Crystal record: TaNi (Pmma)

TaNi was built from NbRh (Pmma) by replacing Nb by Ta, then replacing Rh by Ni.

We optimised the atoms and lattice with plane-wave r2SCAN in our DFT code, keeping the symmetry. We then ran RPA@r2SCAN (VASP) on the result. For comparison we relaxed it with the hybrid HSE06 (our DFT code) and PBEsol (our DFT code).

Computing times, on virtual CPUs of a shared AMD EPYC server
Method | k-points | One run
r2SCAN (our DFT code) | 8×14×8 | 44 s on 1 CPU
r2SCAN (GPAW) | 8×14×8 | not given
PBEsol (our DFT code) | 8×14×8 | 31 s on 1 CPU
r2SCAN+rVV10 (our DFT code) | 8×14×8 | 36 s on 1 CPU
HSE06 (our DFT code) | 8×13×8 | 1.7 min on 6 CPUs
RPA@r2SCAN (VASP) | n/a | not given
PBEsol+DMFT (w2dynamics) | 18×10×10 | not given
One run is the wall time to compute the 4-atom cell from scratch, at fixed geometry with those k-points, plus any analysis of its bands, orbitals and charges, which differs between methods. The RPA's time for a cell covers about twenty starts of its program, on the primitive cell and several k-meshes, which count as one run. DMFT's k-points and times are for primitive cells, which can have fewer atoms, and one run covers its bands and all the iterations of its loop.

A machine-learned potential finds that this structure, once disturbed, distorts and gains at least 42 meV per atom. The properties listed below are for a state with no moment on Ni. The RPA's numerical error is about 5 meV per atom in a crystal with a clear gap and 15 in one without, or at times three times that, so it doesn't resolve smaller differences. Its formation energies count from magnetic elements whose own energies can be 0.1 to 0.2 eV per atom off. HSE06 tends to make a metal's bands too wide and its moments too large, so a GGA is often nearer to measurement. The density of states is a broadened average over interpolated bands, and can be 20% or more from the value at the Fermi level itself.

The crystal is orthorhombic (Pmma). Its primitive cell in extended XYZ format, in Å:
4
Lattice="4.4106 0 0 0 2.7253 0 0 0 4.6762" pbc="T T T"
Ta 3.308 0 0.953
Ta 1.103 0 3.723
Ni 3.308 1.363 3.17
Ni 1.103 1.363 1.507

Method | Formation energy (eV/atom) | Volume per atom (Å³) | Density of states within 0.4 eV of E_F (states/eV per atom)
r2SCAN | −0.131 | 14.05 | 0.92
HSE06 | −0.079 | 14.04 | 0.71
PBEsol | −0.175 | 13.86 | 0.96
RPA@r2SCAN | −0.130 | n/a | n/a

It has no band gap in r2SCAN, and the states at the Fermi level are mainly Ta d and Ni d. It has none in HSE06 either. Dynamical mean-field theory (PBEsol+DMFT in w2dynamics; U = 8.5 eV and J = 0.93 eV on Ni d) describes the paramagnet at 600 K. Such results depend on U and J. The paramagnet is a Fermi liquid. It has a mass enhancement of 1.2 and no large unscreened d moment.

At 0 K, PBEsol finds it unstable against strain.